Relaxed structures: In3AlP2As2

In In3AlP2As2, one As atom in 8 was replaced by S or Sn. All runs used one cell of 32 atoms, in which the atoms and the lattice relaxed.

S substituting for As in In3AlP2As2 (Cmm2), 1 in 8, relaxed in r2SCAN (VASP):
32
Lattice="-8.3071 -0.004 -5.9169 8.3071 -0.004 -5.9169 0 -8.3374 5.9114" pbc="T T T"
P 2.175 -0.024 -8.953
In -2.068 -2.089 -7.476
In 2.066 -2.084 -7.435
As -0.005 -6.157 -5.855
As -0.026 -2.182 -5.839
S -4.154 -1.956 -5.796
As 4.154 -1.991 -5.845
In 0 -8.336 -4.404
In -4.154 -4.19 -4.367
Al 0.001 -4.175 -4.379
In 4.154 -4.195 -4.423
Al -4.154 -0.037 -4.38
P -2.181 -8.332 -3.026
P -6.328 -4.155 -3.024
P -1.979 -4.155 -3.024
P 1.996 -4.183 -3.033
P 6.311 -4.183 -3.033
P -2.175 -0.02 -3.036
In 2.068 -2.085 -1.559
In 2.074 -6.271 -1.549
In 6.233 -6.271 -1.549
In -6.231 -6.249 -1.531
In -2.076 -6.249 -1.531
In -2.066 -2.08 -1.518
As 4.154 -6.333 0.048
As -4.154 -6.392 0.06
As 0.005 -6.153 0.062
As 0.026 -2.178 0.078
In 0 -8.332 1.513
Al 4.154 -8.328 1.526
Al -0.001 -4.171 1.538
P 2.181 -8.328 2.891

S substituting for As in In3AlP2As2 (Cmm2), 1 in 8, relaxed in PBEsol (VASP):
32
Lattice="-8.2869 0.0004 -5.8964 8.2869 0.0004 -5.8964 0 -8.3182 5.8969" pbc="T T T"
P 2.165 -0.019 -8.923
In -2.057 -2.073 -7.444
In 2.06 -2.07 -7.41
As -0.006 -6.139 -5.835
As -0.021 -2.17 -5.815
S -4.143 -1.961 -5.798
As 4.143 -1.985 -5.828
In -0.003 -8.307 -4.38
In -4.143 -4.171 -4.356
Al 0.003 -4.161 -4.353
In 4.143 -4.18 -4.404
Al -4.143 -0.042 -4.372
P -2.17 -8.306 -3.003
P 2 -4.166 -3.011
P 6.287 -4.166 -3.011
P -6.306 -4.139 -3.008
P -1.981 -4.139 -3.008
P -2.165 -0.02 -3.027
In 2.073 -6.253 -1.542
In 6.214 -6.253 -1.542
In -6.215 -6.226 -1.524
In -2.072 -6.226 -1.524
In -2.06 -2.07 -1.513
In 2.057 -2.074 -1.548
As -4.143 -6.372 0.061
As 4.143 -6.317 0.051
As 0.006 -6.139 0.061
As 0.021 -2.17 0.082
In 0.003 -8.307 1.516
Al 4.143 -8.308 1.533
Al -0.003 -4.161 1.544
P 2.17 -8.307 2.893

Sn substituting for As in In3AlP2As2 (Cmm2), 1 in 8, relaxed in r2SCAN (VASP):
32
Lattice="-8.3289 -0.013 -5.9429 8.3289 -0.013 -5.9429 0 -8.3805 5.9245" pbc="T T T"
In 0.02 -0.025 -10.388
In -2.049 -2.143 -7.574
In 2.086 -2.123 -7.486
As 0.005 -6.206 -5.881
As -0.004 -2.211 -5.887
As 4.164 -2.006 -5.882
Sn -4.164 -1.975 -5.844
In -4.164 -4.285 -4.389
Al -0.017 -4.215 -4.418
In 4.164 -4.189 -4.448
In -0.02 -0.012 -4.445
Al 4.164 -0.019 -4.406
P -2.155 -8.389 -3.087
P 1.974 -4.227 -3.085
P 6.354 -4.227 -3.085
P 2.142 -8.369 -3.002
P -6.349 -4.224 -3.016
P -1.98 -4.224 -3.016
In 2.049 -2.13 -1.631
In -6.254 -6.327 -1.541
In -2.075 -6.327 -1.541
In 2.065 -6.276 -1.526
In 6.264 -6.276 -1.526
In -2.086 -2.11 -1.543
As 4.164 -6.415 0.05
As -4.164 -6.363 0.056
As -0.005 -6.193 0.062
As 0.004 -2.198 0.056
Al 0.017 -4.202 1.524
Al -4.164 -8.27 1.648
P -2.142 -8.356 2.941
P 2.155 -8.376 2.856

Sn substituting for As in In3AlP2As2 (Cmm2), 1 in 8, relaxed in PBEsol (VASP):
32
Lattice="-8.3063 -0.0126 -5.9237 8.3063 -0.0126 -5.9237 0 -8.3524 5.9058" pbc="T T T"
In 0.02 -0.025 -10.356
In -2.047 -2.135 -7.549
In 2.08 -2.117 -7.462
As 0.007 -6.186 -5.864
As -0.006 -2.2 -5.874
As 4.153 -1.999 -5.867
Sn -4.153 -1.963 -5.827
In -4.153 -4.266 -4.378
Al -0.018 -4.198 -4.398
In 4.153 -4.176 -4.436
In -0.02 -0.012 -4.433
Al 4.153 -0.018 -4.384
P -2.141 -8.362 -3.074
P 1.977 -4.213 -3.072
P 6.329 -4.213 -3.072
P 2.129 -8.342 -2.989
P -6.323 -4.21 -3.003
P -1.984 -4.21 -3.003
In 2.047 -2.123 -1.625
In -6.237 -6.307 -1.539
In -2.069 -6.307 -1.539
In 2.058 -6.254 -1.523
In 6.248 -6.254 -1.523
In -2.08 -2.104 -1.539
As 4.153 -6.39 0.045
As 0.006 -2.188 0.05
As -4.153 -6.344 0.052
As -0.007 -6.173 0.059
Al 0.018 -4.185 1.526
Al -4.153 -8.242 1.652
P -2.129 -8.329 2.935
P 2.141 -8.35 2.85
